Crystal record: BaCrSb2 (I4/mmm)

This crystal was built from BaMnSb2 (I4/mmm) by replacing Mn by Cr.

The geometry is from PBE (VASP, 500 eV cutoff) under symmetry constraints. Single-point runs followed with r2SCAN (VASP). Values from the machine-learned potential SevenNet-l3i5 follow a separate relaxation.

Computing times, on virtual CPUs of a shared server
Method | k-points | One run
PBE (VASP) | 8×8×8 | 2 min on 8 CPUs
r2SCAN (VASP) | 8×8×8 | 9.3 min on 8 CPUs
SevenNet-l3i5 | n/a | under 1 s on 1 CPU
One run is the wall time to compute the 8-atom cell from scratch, at fixed geometry with those k-points, plus any analysis of its bands, orbitals and charges, which differs between methods.

A machine-learned potential finds that this structure, once disturbed, distorts and gains at least 10 meV per atom. The density of states is a broadened average over interpolated bands, and can be 20% or more from the value at the Fermi level itself. Bulk BaCrSb2 was computed with one antiparallel order, which can lower its symmetry. At its relaxed geometry under PBE, the parallel order ends about 165 meV per magnetic atom higher, and no other order was tried.

data_BaCrSb2
_symmetry_space_group_name_H-M 'I4/mmm'
_symmetry_Int_Tables_number 139
_cell_length_a 4.41
_cell_length_b 4.41
_cell_length_c 25.053
_cell_angle_alpha 90
_cell_angle_beta 90
_cell_angle_gamma 90
loop_
_atom_site_label
_atom_site_fract_x
_atom_site_fract_y
_atom_site_fract_z
Cr1 0 0.5 0.25
Sb1 0 0 0.3156
Sb2 0 0.5 0
Ba1 0 0 0.116

Property | PBE | SevenNet-l3i5 | r2SCAN
Formation energy (eV/atom) | −0.404 | −0.441 | n/a
Volume per atom (Å³) | 30.45 | 30.77 | n/a
Bulk modulus (GPa) | n/a | 34 | n/a
Density of states at E_F (states/eV per atom) | 0.76 | n/a | 0.68

It has no band gap in PBE, and the states at the Fermi level are mainly Cr d and Sb p.

At 0 K, SevenNet-l3i5 finds it unstable, with imaginary vibration at the zone centre (down to 86i cm⁻¹).